Relaxed structures: CuAlSe2

Films of CuAlSe2 with (11-20) faces were cut to different thicknesses. Each has the bulk's composition, and bare surfaces. Indices refer to the conventional cell of the ordered crystal (R3m). The in-plane lattice was held at the bulk's, and all atoms relaxed.

CuAlSe2 (R3m), relaxed in r2SCAN+rVV10:
{"group": "R3m", "cell": {"a": 3.961, "c": 19.043}, "sites": [["Al", "3a", 0, 0, 0.5206], ["Cu", "3a", 0, 0, 0.001], ["Se", "3a", 0, 0, 0.1337], ["Se", "3a", 0, 0, 0.6411]]}

The (11-20) surface of CuAlSe2 (R3m), 5.9 Å film, relaxed in r2SCAN:
12
Lattice="6.7838 0.0103 0 -2.3381 6.4743 0 0 0 16.9577" pbc="T T F"
Se 5.84 0.974 6.158
Se 1.27 4.103 6.477
Al 1.673 6.369 6.995
Cu -0.842 3.086 7.107
Cu 6.225 0.399 8.479
Se 2.326 0.914 8.479
Al 2.452 3.428 8.479
Se 4.577 4.392 8.479
Cu -0.842 3.086 9.851
Al 1.673 6.369 9.963
Se 1.27 4.103 10.481
Se 5.84 0.974 10.799

The (11-20) surface of CuAlSe2 (R3m), 5.9 Å film, relaxed in PBEsol:
12
Lattice="6.7262 -0.0003 0 -2.3283 6.4472 0 0 0 16.9577" pbc="T T F"
Se 5.825 0.961 6.17
Se 1.228 4.07 6.461
Al 1.655 6.331 7.019
Cu -0.843 3.058 7.138
Cu 6.213 0.424 8.479
Se 2.258 0.901 8.479
Al 2.399 3.415 8.479
Se 4.535 4.387 8.479
Cu -0.843 3.058 9.82
Al 1.655 6.331 9.939
Se 1.228 4.07 10.496
Se 5.825 0.961 10.788

The (11-20) surface of CuAlSe2 (R3m), 5.9 Å film, relaxed in r2SCAN+rVV10:
12
Lattice="6.7468 0.0051 0 -2.3302 6.4525 0 0 0 16.9577" pbc="T T F"
Se 5.819 0.963 6.157
Se 1.258 4.081 6.473
Al 1.657 6.343 6.996
Cu -0.845 3.068 7.121
Cu 6.202 0.419 8.479
Se 2.298 0.905 8.479
Al 2.431 3.412 8.479
Se 4.551 4.386 8.479
Cu -0.845 3.068 9.837
Al 1.657 6.343 9.962
Se 1.258 4.081 10.485
Se 5.819 0.963 10.801

The (11-20) surface of CuAlSe2 (R3m), 7.9 Å film, relaxed in r2SCAN:
16
Lattice="6.7838 0.0103 0 -2.3381 6.4743 0 0 0 18.9366" pbc="T T F"
Se 5.862 1.01 5.995
Se 1.252 4.154 6.55
Cu -0.861 3.033 7.117
Al 1.839 6.399 7.103
Cu 6.498 0.191 8.17
Se 2.361 0.877 8.45
Al 2.455 3.374 8.424
Se 4.609 4.272 8.603
Se 5.778 1.035 10.334
Al 3.624 0.137 10.513
Se 1.192 4.114 10.487
Cu 5.329 3.428 10.767
Al 3.008 3.161 11.833
Cu -2.03 6.27 11.82
Se 2.421 0.917 12.387
Se 4.693 4.247 12.941

The (11-20) surface of CuAlSe2 (R3m), 7.9 Å film, relaxed in PBEsol:
16
Lattice="6.7262 -0.0003 0 -2.3283 6.4472 0 0 0 18.9366" pbc="T T F"
Se 5.843 1 6.025
Se 1.202 4.135 6.551
Cu -0.852 3.005 7.17
Al 1.839 6.363 7.171
Cu 6.502 0.192 8.189
Al 2.395 3.354 8.432
Se 2.286 0.86 8.452
Se 4.56 4.253 8.62
Se 5.724 1.029 10.316
Al 3.559 0.131 10.504
Se 1.122 4.084 10.484
Cu 5.338 3.415 10.748
Al 3.003 3.14 11.765
Cu -2.017 6.228 11.767
Se 2.367 0.911 12.386
Se 4.679 4.224 12.911

The (11-20) surface of CuAlSe2 (R3m), 7.9 Å film, relaxed in r2SCAN+rVV10:
16
Lattice="6.7468 0.0051 0 -2.3302 6.4525 0 0 0 18.9366" pbc="T T F"
Se 5.841 1.003 5.992
Se 1.236 4.134 6.549
Cu -0.864 3.013 7.139
Al 1.829 6.374 7.109
Cu 6.481 0.201 8.169
Se 2.334 0.866 8.45
Al 2.43 3.356 8.426
Se 4.58 4.26 8.613
Se 5.745 1.034 10.323
Al 3.595 0.13 10.511
Se 1.169 4.093 10.487
Cu 5.316 3.427 10.768
Al 2.994 3.148 11.828
Cu -2.029 6.239 11.797
Se 2.401 0.908 12.387
Se 4.675 4.229 12.944

The (11-20) surface of CuAlSe2 (R3m), 9.9 Å film, relaxed in r2SCAN:
20
Lattice="6.7838 0.0103 0 -2.3381 6.4743 0 0 0 20.9154" pbc="T T F"
Se 5.883 0.978 6.032
Se 1.287 4.131 6.557
Cu -0.814 3.024 7.07
Al 1.849 6.367 7.118
Cu 6.476 0.191 8.233
Al 2.512 3.394 8.449
Se 2.365 0.89 8.476
Se 4.648 4.289 8.49
Al 3.615 0.136 10.458
Se 5.798 0.949 10.458
Cu 5.575 3.32 10.458
Se 1.203 4.11 10.458
Se 2.365 0.89 12.44
Se 4.648 4.289 12.425
Al 2.512 3.394 12.466
Cu 6.476 0.191 12.682
Cu -0.814 3.024 13.845
Al 1.849 6.367 13.798
Se 1.287 4.131 14.359
Se 5.883 0.978 14.883

The (11-20) surface of CuAlSe2 (R3m), 9.9 Å film, relaxed in PBEsol:
20
Lattice="6.7262 -0.0003 0 -2.3283 6.4472 0 0 0 20.9154" pbc="T T F"
Se 5.867 0.965 6.071
Se 1.249 4.105 6.563
Cu -0.797 2.989 7.144
Al 1.848 6.326 7.188
Cu 6.481 0.208 8.266
Se 2.294 0.874 8.482
Al 2.464 3.374 8.466
Se 4.605 4.279 8.507
Al 3.559 0.126 10.458
Se 5.751 0.946 10.458
Cu 5.499 3.291 10.458
Se 1.135 4.079 10.458
Se 2.294 0.874 12.434
Al 2.464 3.374 12.45
Se 4.605 4.279 12.409
Cu 6.481 0.208 12.65
Al 1.848 6.326 13.728
Cu -0.797 2.989 13.772
Se 1.249 4.105 14.353
Se 5.867 0.965 14.845

The (11-20) surface of CuAlSe2 (R3m), 9.9 Å film, relaxed in r2SCAN+rVV10:
20
Lattice="6.7468 0.0051 0 -2.3302 6.4525 0 0 0 20.9154" pbc="T T F"
Se 5.864 0.968 6.033
Se 1.272 4.109 6.559
Cu -0.817 2.999 7.101
Al 1.838 6.341 7.125
Cu 6.458 0.208 8.239
Se 2.338 0.88 8.478
Al 2.49 3.377 8.454
Se 4.619 4.282 8.5
Al 3.586 0.128 10.458
Se 5.768 0.944 10.458
Cu 5.542 3.306 10.458
Se 1.184 4.089 10.458
Se 2.338 0.88 12.437
Se 4.619 4.282 12.415
Al 2.49 3.377 12.461
Cu 6.458 0.208 12.676
Cu -0.817 2.999 13.815
Al 1.838 6.341 13.79
Se 1.272 4.109 14.356
Se 5.864 0.968 14.883

The (11-20) surface of CuAlSe2 (R3m), 11.9 Å film, relaxed in r2SCAN:
24
Lattice="6.7838 0.0103 0 -2.3381 6.4743 0 0 0 22.8943" pbc="T T F"
Se 5.879 0.982 5.964
Se 1.282 4.139 6.609
Cu -0.838 2.987 7.091
Al 1.88 6.383 7.126
Cu 6.521 0.192 8.144
Se 2.39 0.892 8.488
Al 2.536 3.386 8.465
Se 4.671 4.285 8.538
Se 5.85 0.925 10.346
Al 3.667 0.158 10.483
Cu 5.556 3.278 10.511
Se 1.191 4.127 10.486
Cu 6.725 0.041 12.383
Se 2.36 0.889 12.408
Al 2.498 3.395 12.411
Se 4.681 4.162 12.548
Al 3.705 0.148 14.429
Se 5.84 1.048 14.356
Se 1.221 4.129 14.407
Cu 5.352 3.429 14.75
Al 3.049 3.146 15.769
Cu -2.007 6.224 15.804
Se 2.451 0.902 16.285
Se 4.71 4.219 16.93

The (11-20) surface of CuAlSe2 (R3m), 11.9 Å film, relaxed in PBEsol:
24
Lattice="6.7262 -0.0003 0 -2.3283 6.4472 0 0 0 22.8943" pbc="T T F"
Se 5.872 0.977 6.008
Se 1.245 4.12 6.626
Cu -0.817 2.958 7.169
Al 1.892 6.35 7.204
Cu 6.543 0.207 8.176
Se 2.327 0.876 8.5
Al 2.489 3.366 8.491
Se 4.63 4.276 8.566
Se 5.804 0.912 10.348
Al 3.611 0.145 10.493
Cu 5.479 3.242 10.517
Se 1.117 4.091 10.489
Cu 6.643 0.018 12.378
Se 2.281 0.867 12.405
Al 2.447 3.369 12.402
Se 4.639 4.136 12.547
Se 5.794 1.052 14.328
Al 3.653 0.143 14.403
Se 1.163 4.099 14.395
Cu 5.379 3.43 14.719
Al 3.056 3.126 15.69
Cu -1.981 6.182 15.725
Se 2.409 0.897 16.268
Se 4.708 4.201 16.886

The (11-20) surface of CuAlSe2 (R3m), 11.9 Å film, relaxed in r2SCAN+rVV10:
24
Lattice="6.7468 0.0051 0 -2.3302 6.4525 0 0 0 22.8943" pbc="T T F"
Se 5.86 0.976 5.968
Se 1.267 4.119 6.614
Cu -0.841 2.966 7.125
Al 1.872 6.359 7.136
Cu 6.506 0.205 8.149
Se 2.364 0.881 8.492
Al 2.514 3.368 8.473
Se 4.643 4.276 8.557
Se 5.819 0.919 10.344
Al 3.639 0.15 10.485
Cu 5.525 3.264 10.521
Se 1.17 4.105 10.488
Cu 6.69 0.038 12.374
Se 2.335 0.879 12.406
Al 2.474 3.376 12.409
Se 4.654 4.145 12.55
Se 5.808 1.05 14.337
Al 3.679 0.141 14.422
Se 1.199 4.107 14.402
Cu 5.341 3.432 14.745
Al 3.037 3.133 15.759
Cu -2.006 6.192 15.77
Se 2.433 0.893 16.28
Se 4.695 4.202 16.926
